Crystal record: Nb2Mo3Se10 (Cm)

The starting structure is that of MoSe2 (R3m), with 2/5 of the Mo replaced by Nb in one ordered arrangement.

The geometry is from r2SCAN+D3(BJ) (our DFT code, 500 eV cutoff) under symmetry constraints. Values from rVV10 (our DFT code) follow a separate relaxation.

Computing times, on virtual CPUs of a shared AMD EPYC server
Method | k-points | One run
r2SCAN+D3(BJ) (our DFT code) | 9×9×9 | 2.9 min on 8 CPUs
r2SCAN+D3(BJ) (VASP) | 9×9×9 | not given
rVV10 (our DFT code) | 9×9×9 | 2.8 min on 6 CPUs
r2SCAN (our DFT code) | 9×9×9 | 2.3 min on 6 CPUs
HSE06+D3(BJ) (our DFT code) | 5×5×5 | 2.1 min on 12 CPUs
HSEsol (our DFT code) | 5×5×5 | 1.7 min on 12 CPUs
One run is the wall time to compute the 15-atom cell from scratch, at fixed geometry with those k-points, plus any analysis of its bands, orbitals and charges, which differs between methods.

The density of states is a broadened average over interpolated bands, and can be 20% or more from the value at the Fermi level itself.

The crystal is monoclinic (Cm). Its primitive cell in extended XYZ format, in Å:
15
Lattice="0 -3.3663 0 -6.4731 1.6831 -0.0835 -2.032 1.6831 -14.4438" pbc="T T T"
Se -3.594 0 -13.329
Se -6.732 1.683 -13.886
Se -3.101 -1.683 -10.371
Se -6.348 0 -10.929
Se -2.724 0 -7.374
Se -5.854 1.683 -7.928
Se -2.292 -1.683 -4.574
Se -5.528 0 -5.093
Se -1.914 0 -1.734
Se -5.137 -1.683 -2.262
Nb -1.794 -1.683 -12.621
Nb -7.794 1.683 -9.561
Mo -7.402 0 -6.789
Mo -0.547 0 -3.848
Mo -0.161 -1.683 -1.018

Formation energy (eV/atom): r2SCAN+D3(BJ) gives −0.847, rVV10 gives −0.678
Volume per atom (Å³): r2SCAN+D3(BJ) gives 20.94, rVV10 gives 21.79
Density of states within 0.4 eV of E_F (states/eV per atom): r2SCAN+D3(BJ) gives 0.28, rVV10 gives 0.35

It has no band gap in r2SCAN+D3(BJ), and the states at the Fermi level are mainly Nb d, Se p and Mo d.